Orthorhombic TiMoC from first principles

This crystal was modelled from TiRuC (Pmn21; itself made from Ti2N by substitution) by replacing Ru by Mo.

Structure relaxed by r2SCAN in a DFT program. Relaxed separately: PBEsol.

Computing times, on virtual CPUs of a shared AMD EPYC server
Method | k-points | One run
r2SCAN | 12×7×8 | 67 s on 1 CPU
PBEsol | 12×7×8 | 37 s on 1 CPU
r2SCAN+SOC | 12×7×8 | 1.7 min on 2 CPUs
HSE06 | 11×7×8 | 1.7 min on 4 CPUs
HSE12+SOC | 11×7×8 | 3.5 min on 16 CPUs
One run is the wall time to compute the 6-atom cell from scratch, at fixed geometry with those k-points, plus any analysis of its bands, orbitals and charges, which differs between methods.

The formation energy's elemental references include diamond-cubic C. The plasma energy is the unscreened one, from the bands' slopes on the Fermi surface, which was sampled on a fine grid of its own, and not on the k-mesh. It is not the plasmon's energy, which is shifted by transitions between bands. Among metals that have been measured, Drude fits to optical data mostly come within 10% of such values for simple and noble metals. They are up to about 40% lower for transition metals and their compounds, and lower still for strongly correlated ones. The mean over directions is a root mean square. The product ρλ of resistivity and mean free path follows from the Fermi surface alone, which was sampled on a fine grid of its own, and not on the k-mesh. It assumes one mean free path λ for all electrons, and gives neither ρ nor λ by itself. The smaller it is, the less resistivity a thin film's or wire's surfaces add. As a guide to real films it is rough: among metals that have been measured, fits to resistivity against thickness match it for some, and are larger for most, at times tenfold. The mean over directions is a harmonic one.

The crystal is orthorhombic (Pmn21). Its primitive cell in POSCAR format:
TiMoC
1.0
2.9752 0 0
0 5.3024 0
0 0 4.7486
C Ti Mo
2 2 2
Direct
0.5 0.2517 0.5018
0 0.7483 0.0018
0.5 0.5957 0.7408
0 0.4043 0.2408
0 0.0916 0.7574
0.5 0.9084 0.2574

Property | r2SCAN | PBEsol
Formation energy (eV/atom) | −0.579 | −0.552
Volume per atom (Å³) | 12.49 | 12.24
Drude plasma energy (mean over directions), in eV | 1.60 | 1.90
Resistivity times mean free path, ρλ (mean over directions), in 10⁻¹⁶ Ω m² | 60.2 | 38.1

It has no band gap in r2SCAN, and the states at the Fermi level are mainly Ti d and Mo d. It has none in HSE06 or HSE12+SOC either.

At 0 K, r2SCAN finds no imaginary vibration in a supercell of 144 atoms.